Relaxed structures: YScN2

In YScN2, one N atom in 16 (next to 5 Sc and 1 Y) was replaced by C or O. All runs used one cell of 32 atoms, in which the atoms and the lattice relaxed.

YScN2 (C2/m), relaxed in r2SCAN+D3(BJ)-ATM (our DFT code):
{"group": "C2/m", "cell": {"a": 10.472, "b": 4.721, "c": 9.367, "beta": 116.31}, "sites": [["N", "4i", 0.1162, 0.5, 0.6746], ["N", "4i", 0.124, 0, 0.9296], ["N", "4i", 0.125, 0, 0.4455], ["N", "4i", 0.1338, 0.5, 0.2012], ["Sc", "4i", 0.1224, 0, 0.6774], ["Sc", "4i", 0.1237, 0.5, 0.4407], ["Y", "4i", 0.1241, 0.5, 0.9333], ["Y", "4i", 0.1285, 0, 0.1974]]}

YScN2 (started in C2/m), relaxed in TM (VASP):
{"group": "P-1", "cell": {"a": 4.727, "b": 5.757, "c": 8.807, "alpha": 90.1, "beta": 105.57, "gamma": 114.23}, "sites": [["N", "2i", 0.0594, 0.4425, 0.6755], ["N", "2i", 0.1937, 0.3177, 0.0699], ["N", "2i", 0.3204, 0.1946, 0.445], ["N", "2i", 0.4331, 0.0666, 0.7997], ["Sc", "2i", 0.1848, 0.8082, 0.5596], ["Sc", "2i", 0.4436, 0.5649, 0.3217], ["Y", "2i", 0.0676, 0.9389, 0.1966], ["Y", "2i", 0.3095, 0.6857, 0.9334]]}

YScN2 (C2/m), relaxed in HSE06 (our DFT code):
{"group": "C2/m", "cell": {"a": 10.471, "b": 4.721, "c": 9.363, "beta": 116.3}, "sites": [["N", "4i", 0.1165, 0.5, 0.6745], ["N", "4i", 0.1241, 0, 0.9295], ["N", "4i", 0.1249, 0, 0.4454], ["N", "4i", 0.1335, 0.5, 0.201], ["Sc", "4i", 0.1227, 0, 0.6775], ["Sc", "4i", 0.1235, 0.5, 0.4406], ["Y", "4i", 0.1243, 0.5, 0.9333], ["Y", "4i", 0.1283, 0, 0.1975]]}

C substituting for N (next to 5 Sc and 1 Y) in YScN2 (C2/m), 1 in 16, relaxed in r2SCAN (our DFT code):
32
Lattice="-5.2671 -2.3706 -0.0092 -1.0693 2.3733 -8.4348 5.2683 -7.1142 0.0114" pbc="T T T"
Y -2.656 -4.744 -7.867
N 2.596 -4.741 -7.851
Y -2.651 0.003 -7.874
N -2.67 -2.367 -7.846
Y -0.529 -7.114 -6.801
Y -0.547 -2.37 -6.768
N -0.505 -4.731 -6.747
N -0.502 -0.005 -6.75
Sc 1.542 -4.745 -5.71
Sc -3.72 -2.374 -5.721
N 1.592 -2.347 -5.689
N -3.662 -0.009 -5.701
Sc -1.617 -4.735 -4.718
C 3.654 -4.737 -4.665
N -1.623 -2.365 -4.679
Sc -1.62 -0.01 -4.722
N -4.694 -2.384 -3.757
Sc 0.557 -7.119 -3.715
N 0.559 -4.72 -3.744
Sc 0.557 -2.372 -3.713
N 2.594 -7.126 -2.727
N -2.679 -4.723 -2.737
Sc 2.623 -4.745 -2.676
Sc -2.623 -2.374 -2.727
N -0.56 -7.113 -1.67
Y -0.533 -4.746 -1.669
N -0.562 -2.371 -1.692
Y -0.528 0.001 -1.675
Y 1.588 -7.116 -0.559
N 1.604 -4.741 -0.595
N -3.666 -2.371 -0.597
Y 1.588 -2.372 -0.559

C substituting for N (next to 5 Sc and 1 Y) in YScN2 (C2/m), 1 in 16, relaxed in PBEsol (our DFT code):
32
Lattice="-5.226 -2.3513 -0.0083 -1.0596 2.354 -8.37 5.2274 -7.0571 0.0102" pbc="T T T"
Y -2.631 -4.705 -7.808
N 2.578 -4.703 -7.791
N -2.648 -2.349 -7.784
Y -2.627 0.004 -7.814
Y -0.518 -7.057 -6.752
N -0.497 -4.695 -6.694
Y -0.535 -2.35 -6.72
N -0.495 -0.005 -6.698
Sc 1.536 -4.705 -5.672
Sc -3.682 -2.352 -5.681
N -3.629 -0.011 -5.658
N 1.584 -2.332 -5.646
Sc -1.598 -4.693 -4.682
Sc -1.6 -0.011 -4.686
C 3.628 -4.702 -4.63
N -1.606 -2.349 -4.644
Sc 0.551 -7.058 -3.685
N 0.552 -4.687 -3.714
N -4.66 -2.367 -3.727
Sc 0.547 -2.351 -3.685
N 2.571 -7.071 -2.707
N -2.659 -4.689 -2.715
Sc 2.596 -4.703 -2.654
Sc -2.611 -2.354 -2.702
N -0.556 -7.056 -1.656
Y -0.533 -4.707 -1.653
N -0.558 -2.352 -1.678
Y -0.529 0.002 -1.659
Y 1.572 -7.058 -0.556
N 1.591 -4.703 -0.589
N -3.637 -2.353 -0.594
Y 1.572 -2.352 -0.556

C substituting for N (next to 5 Sc and 1 Y) in YScN2 (C2/m), 1 in 16, relaxed in r2SCAN+D3(BJ)-ATM (our DFT code):
32
Lattice="-5.2537 -2.3644 -0.0092 -1.0667 2.3673 -8.4135 5.2552 -7.0964 0.0113" pbc="T T T"
Y -2.643 0.005 -7.854
Y -2.648 -4.73 -7.847
N 2.59 -4.729 -7.83
N -2.663 -2.362 -7.825
Y -0.526 -7.095 -6.784
Y -0.544 -2.363 -6.752
N -0.502 -4.72 -6.731
N -0.498 -0.006 -6.733
Sc 1.54 -4.73 -5.697
Sc -3.708 -2.364 -5.708
N 1.59 -2.345 -5.675
N -3.651 -0.012 -5.687
Sc -1.611 -4.72 -4.706
C 3.646 -4.729 -4.654
N -1.617 -2.363 -4.667
Sc -1.613 -0.008 -4.71
Sc 0.556 -7.096 -3.705
N 0.556 -4.714 -3.735
N -4.683 -2.382 -3.748
Sc 0.553 -2.362 -3.704
N 2.586 -7.112 -2.72
N -2.673 -4.715 -2.73
Sc 2.614 -4.728 -2.669
Sc -2.619 -2.366 -2.719
N -0.559 -7.095 -1.666
Y -0.533 -4.733 -1.664
N -0.561 -2.365 -1.687
Y -0.529 0.002 -1.67
Y 1.583 -7.097 -0.557
N 1.6 -4.73 -0.594
N -3.656 -2.366 -0.597
Y 1.582 -2.365 -0.557

C substituting for N (next to 5 Sc and 1 Y) in YScN2 (C2/m), 1 in 16, relaxed in TM (VASP):
32
Lattice="-5.2662 -2.3677 -0.007 -1.0656 2.3705 -8.4306 5.2668 -7.1046 0.0096" pbc="T T T"
Y -2.649 -4.736 -7.865
Y -2.644 0.005 -7.871
N 2.6 -4.735 -7.849
N -2.665 -2.365 -7.842
Y -0.52 -7.102 -6.801
Y -0.537 -2.364 -6.772
N -0.497 -0.005 -6.753
N -0.5 -4.726 -6.75
Sc 1.555 -4.731 -5.719
Sc -3.704 -2.366 -5.724
N 1.596 -2.351 -5.693
N -3.657 -0.014 -5.704
Sc -1.605 -4.724 -4.716
C 3.659 -4.736 -4.668
N -1.614 -2.369 -4.68
Sc -1.608 -0.003 -4.722
Sc 0.55 -7.105 -3.711
N 0.552 -4.72 -3.739
N -4.699 -2.384 -3.75
Sc 0.545 -2.367 -3.71
N 2.592 -7.119 -2.721
N -2.678 -4.724 -2.728
Sc 2.616 -4.734 -2.674
Sc -2.634 -2.367 -2.715
N -0.56 -7.104 -1.661
Y -0.539 -4.738 -1.66
N -0.563 -2.368 -1.684
Y -0.534 0.003 -1.667
Y 1.583 -7.104 -0.557
N 1.6 -4.736 -0.589
N -3.666 -2.369 -0.596
Y 1.584 -2.368 -0.558

C substituting for N (next to 5 Sc and 1 Y) in YScN2 (C2/m), 1 in 16, relaxed in HSE06 (our DFT code):
32
Lattice="-5.2528 -2.3643 -0.0077 -1.0643 2.3673 -8.4118 5.2548 -7.0974 0.0096" pbc="T T T"
Y -2.641 0.005 -7.853
Y -2.646 -4.731 -7.845
N 2.591 -4.73 -7.829
N -2.661 -2.363 -7.824
Y -0.524 -7.096 -6.784
Y -0.545 -2.363 -6.75
N -0.501 -4.72 -6.73
N -0.498 -0.007 -6.734
Sc 1.539 -4.73 -5.697
Sc -3.708 -2.364 -5.706
N 1.589 -2.346 -5.674
N -3.65 -0.013 -5.686
Sc -1.611 -4.721 -4.704
C 3.647 -4.73 -4.655
N -1.617 -2.364 -4.667
Sc -1.613 -0.007 -4.709
Sc 0.558 -7.097 -3.706
N 0.556 -4.714 -3.733
N -4.681 -2.384 -3.746
Sc 0.555 -2.362 -3.703
N 2.588 -7.114 -2.72
N -2.67 -4.715 -2.727
Sc 2.614 -4.728 -2.666
Sc -2.615 -2.366 -2.717
N -0.555 -7.096 -1.666
Y -0.531 -4.733 -1.663
N -0.558 -2.365 -1.687
Y -0.525 0.003 -1.67
Y 1.585 -7.098 -0.558
N 1.603 -4.73 -0.597
N -3.654 -2.366 -0.595
Y 1.584 -2.364 -0.557

O substituting for N (next to 5 Sc and 1 Y) in YScN2 (C2/m), 1 in 16, relaxed in r2SCAN (our DFT code):
32
Lattice="-5.2443 -2.365 -0.0178 -1.0781 2.3663 -8.3999 5.2457 -7.0982 0.0183" pbc="T T T"
Y -2.655 -4.729 -7.846
N 2.569 -4.73 -7.769
N -2.67 -2.366 -7.815
Y -2.659 -0.001 -7.847
Y -0.548 -2.361 -6.762
Y -0.555 -7.102 -6.747
N -0.505 -4.734 -6.693
N -0.52 0.004 -6.692
Sc 1.494 -4.732 -5.71
Sc -3.715 -2.364 -5.709
N 1.604 -2.372 -5.657
N -3.658 0.008 -5.665
Sc -1.623 -4.654 -4.703
O 3.617 -4.728 -4.651
N -1.622 -2.366 -4.666
Sc -1.6 -0.078 -4.705
N -4.715 -2.357 -3.76
Sc 0.6 -7.095 -3.679
N 0.555 -4.738 -3.745
Sc 0.55 -2.37 -3.696
N -2.662 -4.739 -2.753
N 2.575 -7.091 -2.734
Sc 2.619 -4.725 -2.663
Sc -2.616 -2.372 -2.696
N -0.571 -7.097 -1.716
Y -0.527 -4.732 -1.659
N -0.572 -2.365 -1.69
Y -0.526 0 -1.66
Y 1.581 -7.1 -0.55
N 1.612 -4.733 -0.613
N -3.66 -2.364 -0.586
Y 1.577 -2.364 -0.553

O substituting for N (next to 5 Sc and 1 Y) in YScN2 (C2/m), 1 in 16, relaxed in PBEsol (our DFT code):
32
Lattice="-5.2046 -2.3468 -0.0168 -1.0685 2.3485 -8.3384 5.206 -7.0435 0.0176" pbc="T T T"
Y -2.631 -4.692 -7.789
N -2.648 -2.347 -7.757
Y -2.635 -0.001 -7.789
N 2.551 -4.694 -7.713
Y -0.545 -7.046 -6.698
Y -0.538 -2.343 -6.713
N -0.498 -4.697 -6.645
N -0.512 0.004 -6.643
Sc 1.492 -4.694 -5.67
Sc -3.678 -2.347 -5.67
N 1.595 -2.354 -5.617
N -3.626 0.008 -5.624
Sc -1.604 -4.622 -4.668
Sc -1.584 -0.074 -4.67
O 3.593 -4.692 -4.617
N -1.607 -2.348 -4.632
Sc 0.588 -7.041 -3.654
N 0.548 -4.702 -3.717
Sc 0.541 -2.35 -3.669
N -4.68 -2.339 -3.73
N 2.554 -7.037 -2.712
N -2.645 -4.702 -2.731
Sc -2.602 -2.353 -2.674
Sc 2.595 -4.689 -2.645
N -0.569 -7.043 -1.702
N -0.57 -2.347 -1.677
Y -0.527 -4.695 -1.644
Y -0.526 0 -1.644
N 1.598 -4.696 -0.607
N -3.633 -2.346 -0.581
Y 1.566 -7.045 -0.547
Y 1.562 -2.346 -0.549

O substituting for N (next to 5 Sc and 1 Y) in YScN2 (C2/m), 1 in 16, relaxed in r2SCAN+D3(BJ)-ATM (our DFT code):
32
Lattice="-5.2305 -2.3589 -0.0174 -1.0746 2.3603 -8.3799 5.232 -7.0799 0.0179" pbc="T T T"
Y -2.646 -4.717 -7.828
N 2.563 -4.718 -7.75
N -2.662 -2.36 -7.795
Y -2.65 -0.001 -7.828
Y -0.55 -7.083 -6.732
N -0.502 -4.722 -6.678
Y -0.544 -2.355 -6.746
N -0.516 0.004 -6.676
Sc 1.494 -4.72 -5.697
Sc -3.702 -2.358 -5.697
N -3.646 0.009 -5.652
N 1.602 -2.366 -5.644
Sc -1.616 -4.644 -4.691
N -1.616 -2.36 -4.655
Sc -1.594 -0.076 -4.693
O 3.609 -4.716 -4.64
N -4.703 -2.35 -3.751
Sc 0.595 -7.077 -3.671
N 0.553 -4.726 -3.736
Sc 0.547 -2.363 -3.687
N 2.567 -7.072 -2.727
N -2.657 -4.727 -2.746
Sc 2.61 -4.713 -2.656
Sc -2.611 -2.365 -2.689
N -0.571 -7.079 -1.711
Y -0.528 -4.72 -1.655
N -0.572 -2.359 -1.686
Y -0.526 0 -1.655
N 1.608 -4.721 -0.612
N -3.65 -2.358 -0.585
Y 1.572 -2.358 -0.552
Y 1.575 -7.082 -0.549

O substituting for N (next to 5 Sc and 1 Y) in YScN2 (C2/m), 1 in 16, relaxed in TM (VASP):
32
Lattice="-5.244 -2.3622 -0.0142 -1.0721 2.3636 -8.4006 5.2449 -7.0886 0.0151" pbc="T T T"
Y -2.645 -4.723 -7.847
N 2.578 -4.724 -7.777
N -2.662 -2.363 -7.816
Y -2.648 -0.001 -7.849
Y -0.54 -7.092 -6.757
Y -0.535 -2.359 -6.767
N -0.5 -4.729 -6.702
N -0.512 0.004 -6.701
Sc 1.512 -4.727 -5.718
Sc -3.696 -2.362 -5.716
N 1.61 -2.37 -5.666
N -3.65 0.012 -5.672
Sc -1.608 -4.653 -4.703
O 3.627 -4.723 -4.657
N -1.613 -2.363 -4.67
Sc -1.588 -0.071 -4.705
N -4.717 -2.35 -3.753
Sc 0.585 -7.088 -3.68
N 0.549 -4.73 -3.742
Sc 0.542 -2.369 -3.695
N 2.574 -7.081 -2.727
N -2.664 -4.735 -2.744
Sc 2.608 -4.718 -2.657
Sc -2.628 -2.364 -2.689
N -0.573 -7.088 -1.707
Y -0.535 -4.725 -1.651
N -0.573 -2.362 -1.683
Y -0.533 0 -1.652
N 1.607 -4.727 -0.607
N -3.661 -2.362 -0.583
Y 1.573 -2.361 -0.553
Y 1.576 -7.09 -0.55

O substituting for N (next to 5 Sc and 1 Y) in YScN2 (C2/m), 1 in 16, relaxed in HSE06 (our DFT code):
32
Lattice="-5.2261 -2.3605 -0.0185 -1.0752 2.3613 -8.3763 5.2278 -7.0853 0.0181" pbc="T T T"
Y -2.647 -4.721 -7.826
N -2.661 -2.362 -7.793
Y -2.651 -0.002 -7.826
N 2.56 -4.722 -7.746
Y -0.554 -7.089 -6.734
N -0.504 -4.727 -6.674
Y -0.548 -2.358 -6.746
N -0.518 0.003 -6.672
Sc 1.486 -4.724 -5.698
Sc -3.705 -2.361 -5.697
N 1.598 -2.369 -5.641
N -3.645 0.009 -5.649
Sc -1.618 -4.644 -4.691
N -1.615 -2.363 -4.653
Sc -1.595 -0.082 -4.692
O 3.605 -4.72 -4.637
N -4.7 -2.352 -3.751
Sc 0.599 -7.082 -3.668
N 0.552 -4.731 -3.736
Sc 0.548 -2.365 -3.685
N 2.566 -7.078 -2.727
N -2.654 -4.731 -2.747
Sc 2.612 -4.716 -2.653
Sc -2.605 -2.367 -2.686
N -0.571 -7.084 -1.713
Y -0.523 -4.723 -1.653
N -0.572 -2.361 -1.687
Y -0.523 0.001 -1.653
N 1.606 -4.724 -0.611
N -3.648 -2.36 -0.585
Y 1.572 -2.359 -0.551
Y 1.576 -7.087 -0.548
